Relaxed structures from a DFT study of 3C-SiC (F-43m) with Sb on 3.12% of the C sites (1.5×10²¹ cm⁻³); periodic array of neutral dopants, at the undoped r2SCAN lattice

They can include metastable forms, forms that only their symmetry keeps from distorting, and reference structures, such as a clean host or a free molecule. Many lattices were held, and may come from another functional.

A doped cell (31 C, 1 Sb and 32 Si atoms), relaxed in r2SCAN on the undoped crystal's lattice:
64
Lattice="8.7134 0 0 0 8.7134 0 0 0 8.7134" pbc="T T T"
Si 4.373 0.003 0.007
Si 2.187 2.189 0.007
Si 6.505 2.21 0.007
Si 4.393 4.321 0.007
Si 8.711 4.341 0.007
Si 6.525 6.527 0.008
Si 8.474 0.24 0.244
Si 2.425 6.29 0.245
C 5.447 1.093 1.097
C 3.277 3.263 1.097
C 7.621 3.267 1.097
C 5.451 5.437 1.097
C 1.097 1.151 1.155
C 1.088 5.38 1.154
C 3.335 7.626 1.155
C 7.564 7.617 1.155
Si 2.187 0.004 2.193
Si 6.504 0.004 2.213
Si 4.361 2.177 2.181
Si 8.711 2.21 2.214
Si 2.187 4.321 2.213
Si 6.537 4.354 2.181
Si 4.394 6.527 2.214
Si 8.711 6.527 2.194
C 3.277 1.094 3.267
C 7.621 1.093 3.271
C 1.092 3.265 3.269
C 5.449 3.266 3.269
C 3.277 5.437 3.271
C 7.621 5.437 3.267
C 1.093 7.622 3.269
C 5.449 7.622 3.269
Si 4.394 0.004 4.325
Si 8.711 0.003 4.344
Si 2.187 2.21 4.325
Si 8.711 4.321 4.325
Si 2.188 6.527 4.345
Si 6.505 6.527 4.325
Si 6.537 2.177 4.358
Si 4.361 4.354 4.358
C 5.451 1.093 5.441
C 1.088 1.15 5.384
C 3.277 3.267 5.441
C 7.621 3.264 5.442
C 1.097 5.379 5.383
C 5.447 5.438 5.441
C 3.334 7.618 5.383
C 7.564 7.626 5.384
Si 2.424 0.24 6.294
Si 8.474 6.29 6.294
Si 6.525 0.003 6.531
Si 4.393 2.21 6.531
Si 8.711 2.19 6.531
Si 2.188 4.341 6.531
Si 6.504 4.321 6.531
Si 4.373 6.527 6.531
C 3.334 1.151 7.63
C 7.564 1.151 7.621
C 1.093 3.265 7.626
C 5.449 3.265 7.626
C 3.334 5.38 7.621
C 7.564 5.38 7.631
Sb 1.092 7.622 7.626
C 5.449 7.622 7.626
